Relaxed structures: Zr4C3Si

One point defect at a time was put into Zr4C3Si: Si vacancy; C interstitial; H interstitial. The perfect cell has 64 atoms. Its lattice was held, and the atoms relaxed.

Zr4C3Si (P63/mmc), relaxed in PBEsol:
{"group": "P6_3/mmc", "cell": {"a": 3.314, "c": 24.053}, "sites": [["C", "2a", 0, 0, 0], ["C", "4f", "1/3", "2/3", 0.1138], ["Si", "2d", "1/3", "2/3", 0.75], ["Zr", "4e", 0, 0, 0.1636], ["Zr", "4f", "1/3", "2/3", 0.5545]]}

Zr4C3Si (P63/mmc), relaxed in r2SCAN+D3(BJ)-ATM:
{"group": "P6_3/mmc", "cell": {"a": 3.34, "c": 24.13}, "sites": [["C", "2a", 0, 0, 0], ["C", "4f", "1/3", "2/3", 0.1143], ["Si", "2d", "1/3", "2/3", 0.75], ["Zr", "4e", 0, 0, 0.1641], ["Zr", "4f", "1/3", "2/3", 0.5546]]}

A neutral Si vacancy in Zr4C3Si (P63/mmc), 64-atom cell, relaxed in r2SCAN:
{"group": "P-6m2", "cell": {"a": 6.694, "c": 24.203}, "sites": [["C", "2g", 0, 0, 0.3637], ["C", "2h", "1/3", "2/3", 0.2487], ["C", "2i", "2/3", "1/3", 0.1341], ["C", "6n", 0.1682, 0.3364, 0.1336], ["C", "6n", 0.3331, 0.1665, 0.2488], ["C", "6n", 0.5001, 0.0002, 0.3635], ["Si", "1f", "2/3", "1/3", 0.5], ["Si", "3j", 0.5192, 0.0383, 0], ["Si", "3k", 0.1682, 0.3364, 0.5], ["Zr", "2g", 0, 0, 0.1944], ["Zr", "2h", "1/3", "2/3", 0.0815], ["Zr", "2h", "1/3", "2/3", 0.4131], ["Zr", "2i", "2/3", "1/3", 0.3035], ["Zr", "6n", 0.0018, 0.5009, 0.1944], ["Zr", "6n", 0.1666, 0.3332, 0.3037], ["Zr", "6n", 0.333, 0.1665, 0.0861], ["Zr", "6n", 0.3333, 0.1666, 0.4134]]}

A neutral Si vacancy in Zr4C3Si (P63/mmc), 64-atom cell, relaxed in PBEsol:
{"group": "P-6m2", "cell": {"a": 6.628, "c": 24.053}, "sites": [["C", "2g", 0, 0, 0.3631], ["C", "2h", "1/3", "2/3", 0.2487], ["C", "2i", "2/3", "1/3", 0.1344], ["C", "6n", 0.1682, 0.3365, 0.134], ["C", "6n", 0.3332, 0.1666, 0.2487], ["C", "6n", 0.5002, 0.0003, 0.3629], ["Si", "1f", "2/3", "1/3", 0.5], ["Si", "3j", 0.5199, 0.0398, 0], ["Si", "3k", 0.1685, 0.337, 0.5], ["Zr", "2g", 0, 0, 0.1944], ["Zr", "2h", "1/3", "2/3", 0.0817], ["Zr", "2h", "1/3", "2/3", 0.4125], ["Zr", "2i", "2/3", "1/3", 0.3033], ["Zr", "6n", 0.0017, 0.5009, 0.1943], ["Zr", "6n", 0.1666, 0.3332, 0.3035], ["Zr", "6n", 0.3328, 0.1664, 0.0864], ["Zr", "6n", 0.3333, 0.1666, 0.4129]]}

A neutral Si vacancy in Zr4C3Si (P63/mmc), 64-atom cell, relaxed in r2SCAN+D3(BJ)-ATM:
{"group": "P-6m2", "cell": {"a": 6.68, "c": 24.13}, "sites": [["C", "2g", 0, 0, 0.2487], ["C", "2h", "1/3", "2/3", 0.1339], ["C", "2i", "2/3", "1/3", 0.3637], ["C", "6n", 0.1668, 0.3335, 0.3635], ["C", "6n", 0.3303, 0.1651, 0.1335], ["C", "6n", 0.5001, 0.0003, 0.2488], ["Si", "1d", "1/3", "2/3", 0.5], ["Si", "3j", 0.1852, 0.3703, 0], ["Si", "3k", 0.3305, 0.1652, 0.5], ["Zr", "2g", 0, 0, 0.0812], ["Zr", "2g", 0, 0, 0.4132], ["Zr", "2h", "1/3", "2/3", 0.3035], ["Zr", "2i", "2/3", "1/3", 0.1943], ["Zr", "6n", 0.1658, 0.3316, 0.1942], ["Zr", "6n", 0.3335, 0.1667, 0.3037], ["Zr", "6n", 0.5, 0, 0.4135], ["Zr", "6n", 0.5003, 0.0007, 0.0858]]}

A neutral C interstitial in Zr4C3Si (P63/mmc), 64-atom cell, relaxed in r2SCAN:
{"group": "P-6m2", "cell": {"a": 6.694, "c": 24.203}, "sites": [["C", "1b", 0, 0, 0.5], ["C", "2g", 0, 0, 0.3641], ["C", "2h", "1/3", "2/3", 0.2504], ["C", "2i", "2/3", "1/3", 0.1361], ["C", "6n", 0.1666, 0.3332, 0.1361], ["C", "6n", 0.3332, 0.1666, 0.2507], ["C", "6n", 0.5006, 0.0011, 0.3651], ["Si", "1a", 0, 0, 0], ["Si", "1f", "2/3", "1/3", 0.5], ["Si", "3j", 0.0008, 0.5004, 0], ["Si", "3k", 0.1696, 0.3393, 0.5], ["Zr", "2g", 0, 0, 0.196], ["Zr", "2h", "1/3", "2/3", 0.0863], ["Zr", "2h", "1/3", "2/3", 0.4143], ["Zr", "2i", "2/3", "1/3", 0.306], ["Zr", "6n", 0.1664, 0.3329, 0.3056], ["Zr", "6n", 0.3299, 0.165, 0.4159], ["Zr", "6n", 0.3334, 0.1667, 0.0864], ["Zr", "6n", 0.5, 0, 0.1961]]}

A neutral C interstitial in Zr4C3Si (P63/mmc), 64-atom cell, relaxed in PBEsol:
{"group": "P-6m2", "cell": {"a": 6.628, "c": 24.053}, "sites": [["C", "1b", 0, 0, 0.5], ["C", "2g", 0, 0, 0.364], ["C", "2h", "1/3", "2/3", 0.2506], ["C", "2i", "2/3", "1/3", 0.1367], ["C", "6n", 0.1666, 0.3333, 0.1368], ["C", "6n", 0.3333, 0.1666, 0.251], ["C", "6n", 0.5007, 0.0014, 0.365], ["Si", "1a", 0, 0, 0], ["Si", "1f", "2/3", "1/3", 0.5], ["Si", "3j", 0.0003, 0.5001, 0], ["Si", "3k", 0.1719, 0.3438, 0.5], ["Zr", "2g", 0, 0, 0.1962], ["Zr", "2h", "1/3", "2/3", 0.0868], ["Zr", "2h", "1/3", "2/3", 0.4139], ["Zr", "2i", "2/3", "1/3", 0.3061], ["Zr", "6n", 0.1665, 0.3329, 0.3058], ["Zr", "6n", 0.3295, 0.1647, 0.416], ["Zr", "6n", 0.3333, 0.1666, 0.0869], ["Zr", "6n", 0.5, 0.0001, 0.1964]]}

A neutral C interstitial in Zr4C3Si (P63/mmc), 64-atom cell, relaxed in r2SCAN+D3(BJ)-ATM:
{"group": "P-6m2", "cell": {"a": 6.68, "c": 24.13}, "sites": [["C", "1b", 0, 0, 0.5], ["C", "2g", 0, 0, 0.3641], ["C", "2h", "1/3", "2/3", 0.2504], ["C", "2i", "2/3", "1/3", 0.136], ["C", "6n", 0.1666, 0.3332, 0.1361], ["C", "6n", 0.3332, 0.1666, 0.2507], ["C", "6n", 0.5006, 0.0012, 0.3652], ["Si", "1a", 0, 0, 0], ["Si", "1f", "2/3", "1/3", 0.5], ["Si", "3j", 0.0005, 0.5002, 0], ["Si", "3k", 0.17, 0.3399, 0.5], ["Zr", "2g", 0, 0, 0.196], ["Zr", "2h", "1/3", "2/3", 0.0862], ["Zr", "2h", "1/3", "2/3", 0.4144], ["Zr", "2i", "2/3", "1/3", 0.3061], ["Zr", "6n", 0.1664, 0.3329, 0.3057], ["Zr", "6n", 0.3298, 0.1649, 0.4161], ["Zr", "6n", 0.3333, 0.1667, 0.0862], ["Zr", "6n", 0.5, 0.0001, 0.1961]]}

A neutral H interstitial in Zr4C3Si (P63/mmc), 64-atom cell, relaxed in r2SCAN:
65
Lattice="6.6945 0 0 -3.3472 5.7976 0 0 0 24.2029" pbc="T T T"
Zr 0.009 1.935 1.317
Zr 3.356 1.935 1.316
Zr -1.664 4.834 1.316
Zr 1.682 4.834 1.317
C 1.683 0.969 2.759
C 5.03 0.969 2.76
C 0.009 3.868 2.762
C 3.356 3.868 2.759
Zr 0.01 0.002 3.961
Zr 3.356 0.003 3.961
Zr -1.665 2.901 3.961
Zr 1.683 2.901 3.961
Si 0.009 1.933 6.037
Si 3.354 1.937 6.037
Si -1.664 4.833 6.037
Si 1.685 4.835 6.037
Zr 0.01 0.002 8.114
Zr 3.356 0.003 8.114
Zr -1.665 2.901 8.114
Zr 1.683 2.901 8.114
C 1.683 0.969 9.316
C 5.03 0.969 9.315
C 0.009 3.868 9.313
C 3.356 3.868 9.316
Zr 0.009 1.935 10.758
Zr 3.356 1.935 10.759
Zr -1.664 4.834 10.759
Zr 1.682 4.834 10.758
C 0.009 0.003 12.078
C 3.357 0.001 12.079
C -1.663 2.902 12.079
C 1.681 2.902 12.079
Zr 1.681 0.969 13.399
Zr 5.031 0.968 13.399
Zr 0.01 3.867 13.396
Zr 3.356 3.87 13.399
C 3.353 1.937 14.816
C -1.68 4.843 14.841
C 0.012 1.922 14.851
C 1.695 4.838 14.851
Zr 3.357 0.002 16.023
Zr -1.664 2.901 16.023
Zr 1.683 2.901 16.041
Zr 0.013 0.001 16.089
Si 1.884 1.062 18.139
Si 4.789 1.108 18.139
Si 3.377 3.645 18.139
Si -0.028 3.889 18.139
H -3.009 5.619 18.139
Zr 0.013 0.001 20.189
Zr 1.683 2.901 20.237
Zr 3.357 0.002 20.255
Zr -1.664 2.901 20.255
C 0.012 1.922 21.427
C -1.68 4.843 21.437
C 1.695 4.838 21.427
C 3.353 1.937 21.462
Zr 1.681 0.969 22.879
Zr 5.031 0.968 22.879
Zr 0.01 3.867 22.881
Zr 3.356 3.87 22.879
C 0.009 0.003 24.2
C 3.357 0.001 24.199
C -1.663 2.902 24.199
C 1.681 2.902 24.199

A neutral H interstitial in Zr4C3Si (P63/mmc), 64-atom cell, relaxed in PBEsol:
65
Lattice="6.6282 0 0 -3.3141 5.7402 0 0 0 24.0533" pbc="T T T"
Zr 0.009 1.916 1.307
Zr 3.323 1.916 1.305
Zr -1.647 4.786 1.306
Zr 1.666 4.786 1.307
C 1.667 0.959 2.729
C 4.981 0.959 2.73
C 0.009 3.829 2.732
C 3.324 3.829 2.729
Zr 0.01 0.002 3.927
Zr 3.323 0.003 3.929
Zr -1.648 2.872 3.929
Zr 1.667 2.872 3.928
Si 0.011 1.911 6
Si 3.321 1.917 6
Si -1.65 4.787 6
Si 1.671 4.787 6
Zr 0.01 0.002 8.073
Zr 3.323 0.003 8.072
Zr -1.648 2.872 8.072
Zr 1.667 2.872 8.072
C 1.667 0.959 9.271
C 4.981 0.959 9.27
C 0.009 3.829 9.268
C 3.324 3.829 9.271
Zr 0.009 1.916 10.694
Zr 3.323 1.916 10.695
Zr -1.647 4.786 10.694
Zr 1.666 4.786 10.694
C 0.009 0.003 12.005
C 3.324 0.001 12.005
C -1.647 2.873 12.005
C 1.665 2.873 12.005
Zr 1.664 0.959 13.316
Zr 4.982 0.958 13.317
Zr 0.01 3.829 13.315
Zr 3.323 3.831 13.316
C 0.011 1.904 14.745
C 3.321 1.917 14.719
C -1.66 4.793 14.739
C 1.678 4.791 14.745
Zr 3.324 0.002 15.921
Zr -1.647 2.873 15.921
Zr 1.665 2.873 15.933
Zr 0.012 0.001 15.98
Si 1.855 1.057 18.027
Si 4.779 1.075 18.027
Si 3.333 3.617 18.027
Si -0.018 3.845 18.027
H -3.023 5.581 18.027
Zr 0.012 0.001 20.074
Zr 3.324 0.002 20.133
Zr -1.647 2.873 20.133
Zr 1.665 2.873 20.121
C 0.011 1.904 21.309
C 3.321 1.917 21.335
C -1.66 4.793 21.315
C 1.678 4.791 21.309
Zr 1.664 0.959 22.738
Zr 4.982 0.958 22.737
Zr 0.01 3.829 22.739
Zr 3.323 3.831 22.738
C 0.009 0.003 24.049
C 3.324 0.001 24.049
C -1.647 2.873 24.049
C 1.665 2.873 24.049
